Relaxed structures: MgH2O2

Shear strain was applied to MgH2O2 between [11-20] and [1-100]. The strain is the decrease of the right angle between them, in hundredths of a radian. Only the atoms relaxed in the strained cells.

MgH2O2 (P-3m1), +1.2% shear strain between [11-20] and [1-100], relaxed in r2SCAN+D3(BJ) (VASP):
{"group": "P-1", "cell": {"a": 3.101, "b": 3.118, "c": 4.575, "alpha": 90.0, "beta": 90.0, "gamma": 119.48}, "sites": [["H", "2i", 0.3333, 0.6676, 0.5628], ["Mg", "1a", 0, 0, 0], ["O", "2i", 0.3334, 0.6657, 0.7733]]}

MgH2O2 (P-3m1), +1.2% shear strain between [11-20] and [1-100], relaxed in PBE+D3(BJ) (Quantum ESPRESSO):
{"group": "P-1", "cell": {"a": 3.144, "b": 3.16, "c": 4.605, "alpha": 90.0, "beta": 90.0, "gamma": 119.48}, "sites": [["H", "2i", 0.3333, 0.6676, 0.5613], ["Mg", "1a", 0, 0, 0], ["O", "2i", 0.3334, 0.6658, 0.7739]]}

MgH2O2 (P-3m1), +2.4% shear strain between [11-20] and [1-100], relaxed in r2SCAN+D3(BJ) (VASP):
{"group": "P-1", "cell": {"a": 3.085, "b": 3.118, "c": 4.575, "alpha": 90.0, "beta": 90.0, "gamma": 118.97}, "sites": [["H", "2i", 0.3333, 0.6686, 0.5628], ["Mg", "1a", 0, 0, 0], ["O", "2i", 0.3335, 0.6647, 0.7733]]}

MgH2O2 (P-3m1), +2.4% shear strain between [11-20] and [1-100], relaxed in PBE+D3(BJ) (Quantum ESPRESSO):
{"group": "P-1", "cell": {"a": 3.127, "b": 3.16, "c": 4.605, "alpha": 90.0, "beta": 90.0, "gamma": 118.97}, "sites": [["H", "2i", 0.3333, 0.6686, 0.5613], ["Mg", "1a", 0, 0, 0], ["O", "2i", 0.3335, 0.665, 0.7739]]}

MgH2O2 (P-3m1), +3.6% shear strain between [11-20] and [1-100], relaxed in r2SCAN+D3(BJ) (VASP):
{"group": "P-1", "cell": {"a": 3.069, "b": 3.118, "c": 4.575, "alpha": 90.0, "beta": 90.0, "gamma": 118.44}, "sites": [["H", "2i", 0.3333, 0.6696, 0.5628], ["Mg", "1a", 0, 0, 0], ["O", "2i", 0.3338, 0.6638, 0.7733]]}

MgH2O2 (P-3m1), +3.6% shear strain between [11-20] and [1-100], relaxed in PBE+D3(BJ) (Quantum ESPRESSO):
{"group": "P-1", "cell": {"a": 3.111, "b": 3.161, "c": 4.605, "alpha": 90.0, "beta": 90.0, "gamma": 118.44}, "sites": [["H", "2i", 0.3333, 0.6696, 0.5613], ["Mg", "1a", 0, 0, 0], ["O", "2i", 0.3338, 0.6642, 0.7739]]}
